Monoclinic Ba4Cu2AsP from first principles

Ba4Cu2AsP was derived from Ba4Au2AsP (P2/m) by replacing Au by Cu.

How was it computed?
Our DFT code relaxed the cell in r2SCAN, with our DFT code's soft PAW datasets, plane waves to 500 eV, Gaussian smearing of 0.02 eV. That geometry also served for the hybrid HSE06 (VASP).

Computing times, on virtual CPUs of a shared AMD EPYC server
Method | k-points | One run
r2SCAN (our DFT code) | 4×5×3 | 57 s on 1 CPU
HSE06 (VASP) | 2×3×2 | not given
HISS (our DFT code) | 2×3×2 | 72 s on 1 CPU
One run is the wall time to compute the 8-atom cell from scratch, at fixed geometry with those k-points, plus any analysis of its bands, orbitals and charges, which differs between methods. Semilocal runs correct the energies, forces and stresses of HISS (our DFT code) for a coarse k-mesh, and a single run's time leaves them out.

The formation energy's elemental references include orthorhombic P. For the thermal conductivity, force constants were fitted to randomly displaced supercells, with k-meshes of their own, for the phonons' Boltzmann equation with three-phonon, four-phonon and isotope scattering. The crystal is perfect, ordered and at its 0 K volume, and conduction and scattering by electrons are left out. With r2SCAN or PBEsol, half of about 90 measured crystals came within a fifth and nine in ten within a factor of 2, not counting the softest and most anharmonic, for which no value is given. Heat that tunnels between modes is added, by Wigner's formula. A random alloy can conduct several times less than an ordered one, and tens of times less if its masses differ widely. A learned potential lacks long-range dipole forces, and is typically 10 to 25% from DFT.

Where are the atoms?
{"space_group": "P2/m (No. 10)", "abc_angstrom": [8.147, 4.756, 8.241], "angles": [90, 109.7, 90], "sites": [["P", "1g", 0.5, 0, 0.5], ["As", "1e", 0.5, 0.5, 0], ["Ba", "2m", 0.7217, 0, 0.2447], ["Ba", "2n", 0.2797, 0.5, 0.2638], ["Cu", "1a", 0, 0, 0], ["Cu", "1f", 0, 0.5, 0.5]]}

What does the calculation predict?
Property | Method and value
Band gap (eV) | r2SCAN gives 0.82, HSE06 gives 1.11
Formation energy (eV/atom) | r2SCAN gives −0.612
Volume per atom (Å³) | r2SCAN gives 37.58
Mean lattice thermal conductivity at 300 K (W/(m K)) | r2SCAN gives 1.27

PBEsol in our DFT code disagrees on the formation energy, giving −0.440 eV/atom.

What is known of its stability?
At 0 K, r2SCAN finds no imaginary vibration at the zone centre, though PBEsol in our DFT code finds a vibration that is very soft or unstable.